Crystal record: CsAgBr2Cl (I4/mmm)

The starting structure is a calculated one from the Open Quantum Materials Database.

Method
The geometry is from r2SCAN (VASP, 520 eV cutoff) under symmetry constraints. Values from PBEsol (GPAW) and the machine-learned potential MACE-MPA-0 follow a separate relaxation.

Computing times, on virtual CPUs of a shared Intel Xeon server
Method | k-points | One run
r2SCAN (VASP) | 5×5×5 | not given
PBEsol (GPAW) | 5×5×5 | 5.7 min on 2 CPUs
rSCAN (Quantum ESPRESSO) | 5×5×5 | not given
TASK (VASP) | 5×5×5 | not given
r2SCAN0 (VASP) | 3×3×3 | not given
MACE-MPA-0 | n/a | under 1 s on 1 CPU
One run is the wall time to compute the 10-atom cell from scratch, at fixed geometry with those k-points, plus any analysis of its bands, orbitals and charges, which differs between methods.

The formation energy's elemental references include the Br2 molecule. Optical values are for the mean permittivity over polarisations, from direct transitions, broadened by 0.1 eV or more, and lack excitons, local fields and phonons. They have a k-mesh of their own (8×8×8), which can leave them a few per cent off. Free electrons have Gaussian fillings of 0.2 eV here, and an assumed damping of 0.1 eV. In tests on known metals, the reflectance of orange or red light was typically 5 points off, but up to 30 in coloured ones such as copper and gold. In tests on known crystals, the index and extinction at 193 nm were typically 0.1 off, and at times 0.6.

Structure
{"space_group": "I4/mmm (No. 139)", "abc_angstrom": [7.628, 7.628, 10.693], "angles": [90, 90, 90], "sites": [["Cl", "4e", 0, 0, 0.2738], ["Br", "8h", 0.2394, 0.2394, 0], ["Ag", "2a", 0, 0, 0], ["Ag", "2b", 0, 0, 0.5], ["Cs", "4d", 0, 0.5, 0.25]]}

Stability
At 0 K, local-orbital PBEsol in the program SIESTA finds no imaginary vibration at the zone centre, though MACE-MPA-0 finds almost no stiffness against one strain.

Properties
Formation energy (eV/atom): r2SCAN gives −1.250, PBEsol gives −1.110, MACE-MPA-0 gives −1.128
Volume per atom (Å³): r2SCAN gives 31.11, PBEsol gives 29.67, MACE-MPA-0 gives 33.79
Reflectance at 589 nm (%): r2SCAN gives 23.7, PBEsol gives 21.5
Refractive index at 589 nm: r2SCAN gives 1.00, PBEsol gives 1.02
Extinction coefficient at 193 nm: r2SCAN gives 0.36, PBEsol gives 0.62
Highest TO phonon at Γ (cm⁻¹): MACE-MPA-0 gives 276

It has no band gap in r2SCAN. In VASP, PBEsol gives a reflectance at 589 nm of 24.4% (while in GPAW it gives 21.5%).